YAlO3 (Cc)

YAlO3 was built from InAlO3 (Cc; itself made from Al2O3 by substitution) by replacing In by Y.

Quantum ESPRESSO relaxed the cell in PBE, with GBRV 1.5 ultrasoft PBE pseudopotentials, cutoffs of 50 Ry for the orbitals and 400 Ry for the density, and Gaussian smearing of 0.02 eV. That geometry also served for G0W0@PBE (VASP) and the hybrid HSE06@PBE (GPAW). A copy was also relaxed with the machine-learned potential MACE-MPA-0.

Computing times, on virtual CPUs of a shared server
Method | k-points | One run
PBE (Quantum ESPRESSO) | 5×5×5 | 3.8 min on 2 CPUs
r2SCAN+rVV10 (VASP) | 5×5×5 | not given
HSE06@PBE (GPAW) | 3×3×3 | not given
G0W0@PBE (VASP) | 2×2×2 | not given
MACE-MPA-0 | n/a | under 1 s on 1 CPU
One run is the wall time to compute the 10-atom cell from scratch, at fixed geometry with those k-points, plus any analysis of its bands, orbitals and charges, which differs between methods.

The G0W0@PBE gap is rough, as its k-mesh is coarse.

data_YAlO3
_symmetry_space_group_name_H-M 'Cc'
_symmetry_Int_Tables_number 9
_cell_length_a 9.99
_cell_length_b 5.694
_cell_length_c 5.598
_cell_angle_alpha 90
_cell_angle_beta 108.58
_cell_angle_gamma 90
loop_
_atom_site_label
_atom_site_fract_x
_atom_site_fract_y
_atom_site_fract_z
O1 0.4939 0.4284 0.4665
O2 0.2604 0.038 0.3474
O3 0.2211 0.5833 0.4456
Al1 0.1719 0.1396 0.0264
Y1 0.3526 0.6729 0.1863

Y has 6 O at 2.13 to 2.55 Å; Al has 4 O at 1.74 to 1.84 Å.

At 0 K, MACE-MPA-0 finds no imaginary vibration in a supercell of 80 atoms.

Property | Method and value
Band gap (eV) | PBE gives 3.78, G0W0@PBE gives 5.55, HSE06@PBE gives 5.34
Formation energy (eV/atom) | PBE gives −3.192, MACE-MPA-0 gives −3.352
Volume per atom (Å³) | PBE gives 15.09, MACE-MPA-0 gives 15.29
Bulk modulus (GPa) | MACE-MPA-0 gives 70
Harmonic-mean electron mass (m_e) | PBE gives 0.497

In PBE the gap is direct; the valence edge is mainly O p; the conduction edge is mainly Y s and O s.